Crystal record: TaNbC2 (Fd-3m)

TaNbC2 was modelled from TaNbC2 (P4/mmm; itself made from TaC by substitution) by rearranging the Nb and Ta atoms into a pattern of space group Fd-3m.

VASP relaxed the cell in LDA, with PBE PAW potentials (C, Nb_sv, Ta_pv), a 520 eV cutoff, Gaussian smearing of 0.1 eV. A copy was also relaxed with the machine-learned potential MACE-MPA-0.

Computing times, on virtual CPUs of a shared server
Method | k-points | One run
LDA (VASP) | 7×7×7 | not given
r2SCAN (GPAW) | 7×7×7 | 5.1 min on 4 CPUs
MACE-MPA-0 | n/a | under 1 s on 1 CPU
One run is the wall time to compute the 16-atom cell from scratch, at fixed geometry with those k-points, plus any analysis of its bands, orbitals and charges, which differs between methods.

The density of states is a broadened average over interpolated bands, and can be 20% or more from the value at the Fermi level itself. The formation energy's elemental references include diamond-cubic C. The k-mesh alone can make changes of about 3% in the density of states, so its trend here is hardly resolved.

The crystal is cubic (Fd-3m). Its primitive cell in POSCAR format:
TaNbC2
1.0
-3.1308 -3.1308 -4.4276
3.1308 -3.1308 -4.4276
3.1308 -3.1308 4.4276
C Nb Ta
8 4 4
Direct
0.0019 0.7471 0.251
0.9981 0.2529 0.749
0.5019 0.749 0.749
0.4981 0.251 0.251
0.4981 0.251 0.7471
0.5019 0.749 0.2529
0.0019 0.251 0.251
0.9981 0.749 0.749
0.5 0 0
0 0 0.5
0 0 0
0.5 0.5 0
0.5 0.5 0.5
0 0.5 0
0 0.5 0.5
0.5 0 0.5

Property | LDA | MACE-MPA-0
Formation energy (eV/atom) | −0.653 | −0.593
Volume per atom (Å³) | 10.85 | 11.32
Bulk modulus (GPa) | n/a | 361
Density of states within 0.4 eV of E_F (states/eV per atom) | 0.33 | n/a

It has no band gap in LDA, and the states at the Fermi level are mainly Nb d and Ta d.

A sample of this composition has been made, with a cell that fits Fm-3m (Demirskyi et al., 2022).

At 0 K, MACE-MPA-0 finds no imaginary vibration at the zone centre.